Crystal record: Co2PdNi2 (R-3m)

The starting structure is that of Ni (Fm-3m), with 2/5 of the Ni replaced by Co and 1/5 of the Ni replaced by Pd in one ordered arrangement.

How was it computed?
The geometry is from PBEsol (VASP, 450 eV cutoff) under symmetry constraints. Single-point runs followed with r2SCAN (VASP). Values from the machine-learned potential SevenNet-l3i5 follow a separate relaxation.

Computing times, on virtual CPUs of a shared server
Method | k-points | One run
PBEsol (VASP) | 15×15×15 | 3.7 min on 6 CPUs
r2SCAN (VASP) | 15×15×15 | 16 min on 8 CPUs
SevenNet-l3i5 | n/a | under 1 s on 1 CPU
One run is the wall time to compute the 5-atom cell from scratch, at fixed geometry with those k-points, plus any analysis of its bands, orbitals and charges, which differs between methods.

The density of states is a broadened average over interpolated bands, and can be 20% or more from the value at the Fermi level itself. Bulk Co2PdNi2 was computed with parallel spins. At its relaxed geometry under PBEsol, one antiparallel start ends about 145 meV per magnetic atom higher, and no other order was tried.

Where are the atoms?
data_Co2PdNi2
_symmetry_space_group_name_H-M 'R-3m'
_symmetry_Int_Tables_number 166
_cell_length_a 2.538
_cell_length_b 2.538
_cell_length_c 30.669
_cell_angle_alpha 90
_cell_angle_beta 90
_cell_angle_gamma 120
loop_
_atom_site_label
_atom_site_fract_x
_atom_site_fract_y
_atom_site_fract_z
Co1 0 0 0.0956
Ni1 0 0 0.3008
Pd1 0 0 0.5

What does the calculation predict?
Property | PBEsol | SevenNet-l3i5 | r2SCAN
Formation energy (eV/atom) | 0.089 | 0.096 | n/a
Spin moment per atom (μB) | 1.01 | n/a | 1.11
Volume per atom (Å³) | 11.40 | 11.81 | n/a
Bulk modulus (GPa) | n/a | 191 | n/a
Density of states at E_F (states/eV per atom) | 1.23 | n/a | 1.07

It has no band gap in PBEsol, and the states at the Fermi level are mainly Co d and Ni d.

What is known of its stability?
At 0 K, SevenNet-l3i5 finds it unstable, with imaginary vibration in a supercell of 80 atoms (down to 57i cm⁻¹). In PBEsol it is unstable against its elements.